Relaxed structures: Co2PdNi2

Films of Co2PdNi2 with (10-11) faces were cut to different thicknesses. Each has the bulk's composition, and bare surfaces. Indices refer to the conventional cell of the ordered crystal (R-3m). The in-plane lattice was held at the bulk's, and all atoms relaxed.

Co2PdNi2 (R-3m), spin-polarized, relaxed in r2SCAN:
{"group": "R-3m", "cell": {"a": 2.559, "c": 30.807}, "sites": [["Co", "6c", 0, 0, 0.1986], ["Ni", "6c", 0, 0, 0.4046], ["Pd", "3a", 0, 0, 0]]}

Co2PdNi2 (R-3m), spin-polarized, relaxed in PBEsol:
{"group": "R-3m", "cell": {"a": 2.539, "c": 30.603}, "sites": [["Co", "6c", 0, 0, 0.1985], ["Ni", "6c", 0, 0, 0.4046], ["Pd", "3a", 0, 0, 0]]}

The (10-11) surface of Co2PdNi2 (R-3m), 4.4 Å film, spin-polarized, relaxed in r2SCAN:
10
Lattice="10.3742 -0.0012 0 -0.3153 2.5394 0 0 0 16.9691" pbc="T T F"
Ni 7.763 2.253 6.719
Co 3.997 0.496 7.144
Pd 10.022 1.244 7.255
Co 5.741 2.002 7.846
Ni 1.873 0.233 8.189
Ni 7.871 0.977 8.78
Co 3.687 1.747 9.123
Pd 9.781 2.504 9.714
Co 5.748 0.714 9.825
Ni 1.666 1.496 10.25

The (10-11) surface of Co2PdNi2 (R-3m), 4.4 Å film, spin-polarized, relaxed in PBEsol:
10
Lattice="10.3059 0.0003 0 -0.3129 2.5198 0 0 0 16.9691" pbc="T T F"
Ni 7.743 2.241 6.745
Co 3.994 0.496 7.178
Pd 9.997 1.241 7.281
Co 5.723 1.99 7.823
Ni 1.882 0.234 8.194
Ni 7.798 0.968 8.775
Co 3.644 1.732 9.146
Pd 9.676 2.481 9.688
Co 5.686 0.706 9.791
Ni 1.624 1.481 10.224

The (10-11) surface of Co2PdNi2 (R-3m), 6.6 Å film, spin-polarized, relaxed in r2SCAN:
15
Lattice="10.3742 -0.0012 0 -0.3153 2.5394 0 0 0 19.1628" pbc="T T F"
Ni 7.797 2.257 6.743
Co 4.028 0.5 7.19
Pd 10.103 1.254 7.172
Co 5.745 2.003 7.886
Ni 1.911 0.237 8.255
Ni 7.84 0.973 8.759
Co 3.628 1.74 9.19
Pd 9.744 2.499 9.581
Co 5.801 0.72 9.973
Ni 1.588 1.487 10.404
Ni 7.518 2.223 10.908
Co 3.683 0.457 11.277
Pd 9.7 1.204 11.991
Co 5.401 1.96 11.973
Ni 1.632 0.203 12.42

The (10-11) surface of Co2PdNi2 (R-3m), 6.6 Å film, spin-polarized, relaxed in PBEsol:
15
Lattice="10.3059 0.0003 0 -0.3129 2.5198 0 0 0 19.1628" pbc="T T F"
Ni 7.745 2.241 6.745
Co 4.019 0.499 7.195
Pd 10.038 1.246 7.203
Co 5.719 1.989 7.894
Ni 1.91 0.237 8.252
Ni 7.772 0.965 8.764
Co 3.635 1.731 9.168
Pd 9.68 2.481 9.581
Co 5.732 0.712 9.994
Ni 1.595 1.477 10.398
Ni 7.457 2.205 10.911
Co 3.648 0.453 11.268
Pd 9.635 1.196 11.96
Co 5.349 1.943 11.968
Ni 1.622 0.201 12.418

The (10-11) surface of Co2PdNi2 (R-3m), 8.8 Å film, spin-polarized, relaxed in r2SCAN:
20
Lattice="10.3742 -0.0012 0 -0.3153 2.5394 0 0 0 21.3565" pbc="T T F"
Ni 7.808 2.259 6.755
Pd 10.129 1.258 7.116
Co 4.035 0.501 7.194
Co 5.745 2.003 7.944
Ni 1.943 0.241 8.277
Ni 7.828 0.972 8.776
Co 3.664 1.744 9.191
Pd 9.782 2.504 9.503
Co 5.774 0.717 10.029
Ni 1.612 1.489 10.444
Ni 7.502 2.221 10.912
Co 3.655 0.454 11.327
Pd 9.706 1.205 11.854
Co 5.449 1.966 12.166
Ni 1.601 0.199 12.58
Ni 7.486 0.929 13.079
Co 3.369 1.708 13.413
Co 5.394 0.67 14.163
Pd 9.358 2.451 14.24
Ni 1.306 1.451 14.602

The (10-11) surface of Co2PdNi2 (R-3m), 8.8 Å film, spin-polarized, relaxed in PBEsol:
20
Lattice="10.3059 0.0003 0 -0.3129 2.5198 0 0 0 21.3565" pbc="T T F"
Ni 7.765 2.243 6.784
Co 4.033 0.501 7.215
Pd 10.075 1.251 7.153
Co 5.721 1.99 7.957
Ni 1.934 0.24 8.271
Ni 7.768 0.965 8.792
Co 3.639 1.731 9.194
Pd 9.71 2.485 9.512
Co 5.705 0.708 10.032
Ni 1.611 1.479 10.446
Ni 7.444 2.204 10.911
Co 3.662 0.455 11.325
Pd 9.65 1.198 11.845
Co 5.415 1.952 12.162
Ni 1.599 0.199 12.564
Ni 7.433 0.923 13.085
Co 3.333 1.693 13.4
Co 5.334 0.662 14.142
Pd 9.285 2.432 14.203
Ni 1.289 1.439 14.572
